Monoclinic CoAgNi4Al8 from first principles

This crystal was derived from CoNi2Al4 (R-3m) by replacing 50% of the Co by Rh in an ordered pattern, then replacing Rh by Ag.

Method
The geometry is from r2SCAN (VASP, 500 eV cutoff) under symmetry constraints. Values from the machine-learned potential MACE-MPA-0 follow a separate relaxation.

Computing times, on virtual CPUs of a shared Intel Xeon server
Method | k-points | One run
r2SCAN (VASP) | 8×5×5 | not given
r2SCAN (GPAW) | 8×5×5 | 7.9 min on 8 CPUs
MACE-MPA-0 | n/a | under 1 s on 1 CPU
One run is the wall time to compute the 14-atom cell from scratch, at fixed geometry with those k-points, plus any analysis of its bands, orbitals and charges, which differs between methods.

The properties listed below are for a state with no moment on Co or Ni. The density of states is a broadened average over interpolated bands, and can be 20% or more from the value at the Fermi level itself.

Structure
The crystal is monoclinic (P2/m). Its primitive cell in extended XYZ format, in Å:
14
Lattice="2.0357 -3.5259 0 2.0538 1.1857 6.5334 -6.1432 -3.5468 -0.0075" pbc="T T T"
Al -0.015 -0.009 2.597
Al -2.02 -3.517 2.511
Al -0.034 -2.37 4.015
Al -4.075 -2.352 3.929
Al -2.114 -1.221 0.918
Al -4.018 -4.671 1.02
Al 1.965 -1.216 5.506
Al -1.975 -1.141 5.608
Ag 0 0 0
Co -2.054 -3.536 -0.004
Ni -0.016 -0.009 4.963
Ni -2.037 -3.526 4.964
Ni -0.017 -2.36 1.562
Ni -4.073 -2.352 1.563

Properties
Method | Formation energy (eV/atom) | Volume per atom (Å³) | Bulk modulus (GPa) | Density of states within 0.4 eV of E_F (states/eV per atom)
r2SCAN | −0.492 | 13.47 | n/a | 0.32
MACE-MPA-0 | −0.480 | 13.80 | 132 | n/a

It has no band gap in r2SCAN, and the states at the Fermi level are mainly Ni d and Co d.

Stability
At 0 K, MACE-MPA-0 finds no imaginary vibration in a supercell of 28 atoms.